Relaxed structures: Mg2Mo3O8

In Mg2Mo3O8, one Mg atom in 4 (4-fold site) was replaced by Be, Sr or Lu. All runs used one cell of 26 atoms, in which the atoms and the lattice relaxed.

Mg2Mo3O8 (P63mc), relaxed in r2SCAN+D3(BJ) (doubtful: this method may have relaxed the cell to another structure than the given one):
{"group": "P6_3mc", "cell": {"a": 5.74, "c": 10.276}, "sites": [["Mg", "2b", "1/3", "2/3", 0.0205], ["Mg", "2b", "1/3", "2/3", 0.4147], ["Mo", "6c", 0.1825, 0.3651, 0.6997], ["O", "2a", 0, 0, 0.1024], ["O", "2b", "1/3", "2/3", 0.8374], ["O", "6c", 0.0331, 0.5165, 0.5682], ["O", "6c", 0.169, 0.338, 0.293]]}

Mg2Mo3O8 (P63mc), relaxed in HSE06 (doubtful: this method may have relaxed the cell to another structure than the given one):
{"group": "P6_3mc", "cell": {"a": 5.723, "c": 10.355}, "sites": [["Mg", "2b", "1/3", "2/3", 0.0187], ["Mg", "2b", "1/3", "2/3", 0.4131], ["Mo", "6c", 0.1829, 0.3658, 0.6996], ["O", "2a", 0, 0, 0.1044], ["O", "2b", "1/3", "2/3", 0.836], ["O", "6c", 0.0331, 0.5166, 0.5705], ["O", "6c", 0.1684, 0.3369, 0.2918]]}

Be substituting for Mg (4-fold site) in Mg2Mo3O8 (P63mc), 1 in 4, relaxed in r2SCAN (doubtful: this method may have relaxed the cell to another structure than the given one):
{"group": "P3m1", "cell": {"a": 5.682, "c": 10.134}, "sites": [["Be", "1b", "1/3", "2/3", 0.012], ["Mg", "1b", "1/3", "2/3", 0.4151], ["Mg", "1c", "2/3", "1/3", 0.5159], ["Mg", "1c", "2/3", "1/3", 0.9174], ["Mo", "3d", 0.1823, 0.3646, 0.7069], ["Mo", "3d", 0.362, 0.181, 0.1911], ["O", "1a", 0, 0, 0.0924], ["O", "1a", 0, 0, 0.6057], ["O", "1b", "1/3", "2/3", 0.852], ["O", "1c", "2/3", "1/3", 0.3296], ["O", "3d", 0.0023, 0.5012, 0.0619], ["O", "3d", 0.0316, 0.5158, 0.5728], ["O", "3d", 0.1661, 0.3322, 0.2916], ["O", "3d", 0.3373, 0.1686, 0.8008]]}

Be substituting for Mg (4-fold site) in Mg2Mo3O8 (P63mc), 1 in 4, relaxed in PBEsol (doubtful: this method may have relaxed the cell to another structure than the given one):
{"group": "P3m1", "cell": {"a": 5.67, "c": 10.128}, "sites": [["Be", "1b", "1/3", "2/3", 0.0118], ["Mg", "1b", "1/3", "2/3", 0.4157], ["Mg", "1c", "2/3", "1/3", 0.5154], ["Mg", "1c", "2/3", "1/3", 0.9184], ["Mo", "3d", 0.1821, 0.3641, 0.7071], ["Mo", "3d", 0.3615, 0.1808, 0.1908], ["O", "1a", 0, 0, 0.0923], ["O", "1a", 0, 0, 0.6062], ["O", "1b", "1/3", "2/3", 0.8509], ["O", "1c", "2/3", "1/3", 0.3281], ["O", "3d", 0.0027, 0.5013, 0.0621], ["O", "3d", 0.0322, 0.5161, 0.5733], ["O", "3d", 0.1659, 0.3317, 0.2913], ["O", "3d", 0.3368, 0.1684, 0.801]]}

Be substituting for Mg (4-fold site) in Mg2Mo3O8 (P63mc), 1 in 4, relaxed in r2SCAN+D3(BJ) (doubtful: this method may have relaxed the cell to another structure than the given one):
{"group": "P3m1", "cell": {"a": 5.669, "c": 10.082}, "sites": [["Be", "1b", "1/3", "2/3", 0.0121], ["Mg", "1b", "1/3", "2/3", 0.4153], ["Mg", "1c", "2/3", "1/3", 0.5164], ["Mg", "1c", "2/3", "1/3", 0.9179], ["Mo", "3d", 0.1822, 0.3645, 0.7068], ["Mo", "3d", 0.3619, 0.181, 0.1912], ["O", "1a", 0, 0, 0.0915], ["O", "1a", 0, 0, 0.6046], ["O", "1b", "1/3", "2/3", 0.8521], ["O", "1c", "2/3", "1/3", 0.3301], ["O", "3d", 0.0026, 0.5013, 0.0615], ["O", "3d", 0.0316, 0.5158, 0.5721], ["O", "3d", 0.1661, 0.3322, 0.2923], ["O", "3d", 0.3374, 0.1687, 0.8013]]}

Be substituting for Mg (4-fold site) in Mg2Mo3O8 (P63mc), 1 in 4, relaxed in HSE06 (doubtful: this method may have relaxed the cell to another structure than the given one):
{"group": "P3m1", "cell": {"a": 5.656, "c": 10.133}, "sites": [["Be", "1b", "1/3", "2/3", 0.0117], ["Mg", "1b", "1/3", "2/3", 0.4138], ["Mg", "1c", "2/3", "1/3", 0.5153], ["Mg", "1c", "2/3", "1/3", 0.9162], ["Mo", "3d", 0.1826, 0.3651, 0.707], ["Mo", "3d", 0.3626, 0.1813, 0.1909], ["O", "1a", 0, 0, 0.0935], ["O", "1a", 0, 0, 0.6068], ["O", "1b", "1/3", "2/3", 0.8515], ["O", "1c", "2/3", "1/3", 0.3288], ["O", "3d", 0.0013, 0.5007, 0.0631], ["O", "3d", 0.032, 0.516, 0.5742], ["O", "3d", 0.1657, 0.3314, 0.2907], ["O", "3d", 0.3366, 0.1683, 0.8]]}

Sr substituting for Mg (4-fold site) in Mg2Mo3O8 (P63mc), 1 in 4, relaxed in r2SCAN (doubtful: this method may have relaxed the cell to another structure than the given one):
{"group": "P3m1", "cell": {"a": 5.801, "c": 10.566}, "sites": [["Mg", "1b", "1/3", "2/3", 0.4197], ["Mg", "1c", "2/3", "1/3", 0.5232], ["Mg", "1c", "2/3", "1/3", 0.9298], ["Mo", "3d", 0.1458, 0.2916, 0.685], ["Mo", "3d", 0.3659, 0.183, 0.2122], ["O", "1a", 0, 0, 0.1161], ["O", "1a", 0, 0, 0.5524], ["O", "1b", "1/3", "2/3", 0.7675], ["O", "1c", "2/3", "1/3", 0.3466], ["O", "3d", 0.0297, 0.5148, 0.5775], ["O", "3d", 0.1689, 0.3379, 0.3016], ["O", "3d", 0.3328, 0.1664, 0.8003], ["O", "3d", 0.5243, 0.0485, 0.0839], ["Sr", "1b", "1/3", "2/3", 0.9785]]}

Sr substituting for Mg (4-fold site) in Mg2Mo3O8 (P63mc), 1 in 4, relaxed in PBEsol (doubtful: this method may have relaxed the cell to another structure than the given one):
{"group": "P3m1", "cell": {"a": 5.786, "c": 10.554}, "sites": [["Mg", "1b", "1/3", "2/3", 0.42], ["Mg", "1c", "2/3", "1/3", 0.523], ["Mg", "1c", "2/3", "1/3", 0.9296], ["Mo", "3d", 0.1461, 0.2923, 0.6851], ["Mo", "3d", 0.3654, 0.1827, 0.2119], ["O", "1a", 0, 0, 0.1165], ["O", "1a", 0, 0, 0.5534], ["O", "1b", "1/3", "2/3", 0.768], ["O", "1c", "2/3", "1/3", 0.3452], ["O", "3d", 0.0309, 0.5154, 0.5778], ["O", "3d", 0.1686, 0.3372, 0.3014], ["O", "3d", 0.3326, 0.1663, 0.8002], ["O", "3d", 0.524, 0.048, 0.0838], ["Sr", "1b", "1/3", "2/3", 0.979]]}

Sr substituting for Mg (4-fold site) in Mg2Mo3O8 (P63mc), 1 in 4, relaxed in r2SCAN+D3(BJ) (doubtful: this method may have relaxed the cell to another structure than the given one):
{"group": "P3m1", "cell": {"a": 5.788, "c": 10.512}, "sites": [["Mg", "1b", "1/3", "2/3", 0.4202], ["Mg", "1c", "2/3", "1/3", 0.5238], ["Mg", "1c", "2/3", "1/3", 0.9299], ["Mo", "3d", 0.1458, 0.2916, 0.6848], ["Mo", "3d", 0.3658, 0.1829, 0.2124], ["O", "1a", 0, 0, 0.1154], ["O", "1a", 0, 0, 0.5514], ["O", "1b", "1/3", "2/3", 0.7673], ["O", "1c", "2/3", "1/3", 0.3471], ["O", "3d", 0.03, 0.515, 0.5769], ["O", "3d", 0.169, 0.338, 0.3023], ["O", "3d", 0.3332, 0.1666, 0.8007], ["O", "3d", 0.5243, 0.0486, 0.0835], ["Sr", "1b", "1/3", "2/3", 0.9785]]}

Sr substituting for Mg (4-fold site) in Mg2Mo3O8 (P63mc), 1 in 4, relaxed in HSE06 (doubtful: this method may have relaxed the cell to another structure than the given one):
{"group": "P3m1", "cell": {"a": 5.774, "c": 10.572}, "sites": [["Mg", "1b", "1/3", "2/3", 0.4187], ["Mg", "1c", "2/3", "1/3", 0.5225], ["Mg", "1c", "2/3", "1/3", 0.9296], ["Mo", "3d", 0.1456, 0.2912, 0.6854], ["Mo", "3d", 0.3666, 0.1833, 0.2118], ["O", "1a", 0, 0, 0.1168], ["O", "1a", 0, 0, 0.5542], ["O", "1b", "1/3", "2/3", 0.7683], ["O", "1c", "2/3", "1/3", 0.3455], ["O", "3d", 0.0295, 0.5148, 0.579], ["O", "3d", 0.1687, 0.3374, 0.3002], ["O", "3d", 0.3317, 0.1659, 0.7993], ["O", "3d", 0.5244, 0.0488, 0.0845], ["Sr", "1b", "1/3", "2/3", 0.9791]]}

Lu substituting for Mg (4-fold site) in Mg2Mo3O8 (P63mc), 1 in 4, relaxed in r2SCAN (doubtful: this method may have relaxed the cell to another structure than the given one):
{"group": "P3m1", "cell": {"a": 5.889, "c": 9.989}, "sites": [["Lu", "1b", "1/3", "2/3", 0.0808], ["Mg", "1b", "1/3", "2/3", 0.416], ["Mg", "1c", "2/3", "1/3", 0.5313], ["Mg", "1c", "2/3", "1/3", 0.9031], ["Mo", "3d", 0.1832, 0.3665, 0.7036], ["Mo", "3d", 0.3723, 0.1861, 0.1965], ["O", "1a", 0, 0, 0.1024], ["O", "1a", 0, 0, 0.6053], ["O", "1b", "1/3", "2/3", 0.8489], ["O", "1c", "2/3", "1/3", 0.3396], ["O", "3d", 0.0367, 0.5183, 0.5691], ["O", "3d", 0.1784, 0.3569, 0.281], ["O", "3d", 0.3376, 0.1688, 0.7911], ["O", "3d", 0.529, 0.0581, 0.0548]]}

Lu substituting for Mg (4-fold site) in Mg2Mo3O8 (P63mc), 1 in 4, relaxed in r2SCAN+D3(BJ) (doubtful: this method may have relaxed the cell to another structure than the given one):
{"group": "P3m1", "cell": {"a": 5.876, "c": 9.925}, "sites": [["Lu", "1b", "1/3", "2/3", 0.0825], ["Mg", "1b", "1/3", "2/3", 0.4163], ["Mg", "1c", "2/3", "1/3", 0.5322], ["Mg", "1c", "2/3", "1/3", 0.903], ["Mo", "3d", 0.1832, 0.3664, 0.7036], ["Mo", "3d", 0.3723, 0.1862, 0.1964], ["O", "1a", 0, 0, 0.1014], ["O", "1a", 0, 0, 0.6044], ["O", "1b", "1/3", "2/3", 0.8496], ["O", "1c", "2/3", "1/3", 0.3401], ["O", "3d", 0.0367, 0.5184, 0.5686], ["O", "3d", 0.1782, 0.3565, 0.2818], ["O", "3d", 0.3379, 0.1689, 0.7913], ["O", "3d", 0.5289, 0.0577, 0.0537]]}
